Relaxed structures: MgRh2NiN

One point defect at a time was put into MgRh2NiN: N vacancy; Mg vacancy; Ni vacancy. The perfect cell has 30 atoms. Its lattice was held, and the atoms relaxed.

MgRh2NiN (P4/mmm), relaxed in r2SCAN:
{"group": "P4/mmm", "cell": {"a": 4.076, "c": 3.711}, "sites": [["Mg", "1a", 0, 0, 0], ["N", "1d", 0.5, 0.5, 0.5], ["Ni", "1c", 0.5, 0.5, 0], ["Rh", "2e", 0, 0.5, 0.5]]}

MgRh2NiN (P4/mmm), relaxed in r2SCAN+rVV10:
{"group": "P4/mmm", "cell": {"a": 4.065, "c": 3.7}, "sites": [["Mg", "1a", 0, 0, 0], ["N", "1d", 0.5, 0.5, 0.5], ["Ni", "1c", 0.5, 0.5, 0], ["Rh", "2e", 0, 0.5, 0.5]]}

A neutral N vacancy in MgRh2NiN (P4/mmm), 30-atom cell, relaxed in r2SCAN:
{"group": "I4/mmm", "cell": {"a": 5.765, "c": 22.267}, "sites": [["Mg", "4d", 0, 0.5, 0.25], ["Mg", "8g", 0, 0.5, 0.0797], ["N", "2a", 0, 0, 0], ["N", "4e", 0, 0, 0.1676], ["N", "4e", 0, 0, 0.3375], ["Ni", "4e", 0, 0, 0.083], ["Ni", "4e", 0, 0, 0.2509], ["Ni", "4e", 0, 0, 0.42], ["Rh", "8h", 0.2457, 0.2457, 0.5], ["Rh", "16m", 0.2497, 0.2497, 0.335]]}

A neutral N vacancy in MgRh2NiN (P4/mmm), 30-atom cell, relaxed in PBEsol:
{"group": "I4/mmm", "cell": {"a": 5.714, "c": 22.346}, "sites": [["Mg", "4d", 0, 0.5, 0.25], ["Mg", "8g", 0, 0.5, 0.0799], ["N", "2a", 0, 0, 0], ["N", "4e", 0, 0, 0.1677], ["N", "4e", 0, 0, 0.3372], ["Ni", "4e", 0, 0, 0.083], ["Ni", "4e", 0, 0, 0.2509], ["Ni", "4e", 0, 0, 0.4198], ["Rh", "8h", 0.2458, 0.2458, 0.5], ["Rh", "16m", 0.2497, 0.2497, 0.3351]]}

A neutral N vacancy in MgRh2NiN (P4/mmm), 30-atom cell, relaxed in r2SCAN+rVV10:
{"group": "I4/mmm", "cell": {"a": 5.749, "c": 22.201}, "sites": [["Mg", "4d", 0, 0.5, 0.25], ["Mg", "8g", 0, 0.5, 0.0798], ["N", "2a", 0, 0, 0], ["N", "4e", 0, 0, 0.1677], ["N", "4e", 0, 0, 0.3376], ["Ni", "4e", 0, 0, 0.083], ["Ni", "4e", 0, 0, 0.251], ["Ni", "4e", 0, 0, 0.4202], ["Rh", "8h", 0.2455, 0.2455, 0.5], ["Rh", "16m", 0.2497, 0.2497, 0.3351]]}

A neutral Mg vacancy in MgRh2NiN (P4/mmm), 30-atom cell, relaxed in r2SCAN:
{"group": "I4/mmm", "cell": {"a": 5.765, "c": 22.267}, "sites": [["Mg", "2b", 0, 0, 0.5], ["Mg", "4e", 0, 0, 0.1665], ["Mg", "4e", 0, 0, 0.3372], ["N", "4d", 0, 0.5, 0.25], ["N", "8g", 0, 0.5, 0.0826], ["Ni", "4c", 0, 0.5, 0], ["Ni", "8g", 0, 0.5, 0.1661], ["Rh", "8f", 0.25, 0.25, 0.25], ["Rh", "16m", 0.2426, 0.2426, 0.0809]]}

A neutral Mg vacancy in MgRh2NiN (P4/mmm), 30-atom cell, relaxed in PBEsol:
{"group": "I4/mmm", "cell": {"a": 5.714, "c": 22.346}, "sites": [["Mg", "2b", 0, 0, 0.5], ["Mg", "4e", 0, 0, 0.1662], ["Mg", "4e", 0, 0, 0.3373], ["N", "4d", 0, 0.5, 0.25], ["N", "8g", 0, 0.5, 0.0826], ["Ni", "4c", 0, 0.5, 0], ["Ni", "8g", 0, 0.5, 0.166], ["Rh", "8f", 0.25, 0.25, 0.25], ["Rh", "16m", 0.2426, 0.2426, 0.0803]]}

A neutral Mg vacancy in MgRh2NiN (P4/mmm), 30-atom cell, relaxed in r2SCAN+rVV10:
{"group": "I4/mmm", "cell": {"a": 5.749, "c": 22.201}, "sites": [["Mg", "2b", 0, 0, 0.5], ["Mg", "4e", 0, 0, 0.1663], ["Mg", "4e", 0, 0, 0.3374], ["N", "4d", 0, 0.5, 0.25], ["N", "8g", 0, 0.5, 0.0826], ["Ni", "4c", 0, 0.5, 0], ["Ni", "8g", 0, 0.5, 0.166], ["Rh", "8f", 0.25, 0.25, 0.25], ["Rh", "16m", 0.2424, 0.2424, 0.0805]]}

A neutral Ni vacancy in MgRh2NiN (P4/mmm), 30-atom cell, relaxed in r2SCAN:
{"group": "I4/mmm", "cell": {"a": 5.765, "c": 22.267}, "sites": [["Mg", "4c", 0, 0.5, 0], ["Mg", "8g", 0, 0.5, 0.1668], ["N", "4e", 0, 0, 0.0838], ["N", "4e", 0, 0, 0.2516], ["N", "4e", 0, 0, 0.4178], ["Ni", "2b", 0, 0, 0.5], ["Ni", "4e", 0, 0, 0.1658], ["Ni", "4e", 0, 0, 0.3334], ["Rh", "8f", 0.25, 0.25, 0.25], ["Rh", "16m", 0.247, 0.247, 0.0842]]}

A neutral Ni vacancy in MgRh2NiN (P4/mmm), 30-atom cell, relaxed in PBEsol:
{"group": "I4/mmm", "cell": {"a": 5.714, "c": 22.346}, "sites": [["Mg", "4c", 0, 0.5, 0], ["Mg", "8g", 0, 0.5, 0.167], ["N", "4e", 0, 0, 0.0834], ["N", "4e", 0, 0, 0.2513], ["N", "4e", 0, 0, 0.4178], ["Ni", "2b", 0, 0, 0.5], ["Ni", "4e", 0, 0, 0.1659], ["Ni", "4e", 0, 0, 0.3334], ["Rh", "8f", 0.25, 0.25, 0.25], ["Rh", "16m", 0.2474, 0.2474, 0.0846]]}

A neutral Ni vacancy in MgRh2NiN (P4/mmm), 30-atom cell, relaxed in r2SCAN+rVV10:
{"group": "I4/mmm", "cell": {"a": 5.749, "c": 22.201}, "sites": [["Mg", "4c", 0, 0.5, 0], ["Mg", "8g", 0, 0.5, 0.1668], ["N", "4e", 0, 0, 0.0833], ["N", "4e", 0, 0, 0.2513], ["N", "4e", 0, 0, 0.4177], ["Ni", "2b", 0, 0, 0.5], ["Ni", "4e", 0, 0, 0.1656], ["Ni", "4e", 0, 0, 0.3334], ["Rh", "8f", 0.25, 0.25, 0.25], ["Rh", "16m", 0.2471, 0.2471, 0.0841]]}
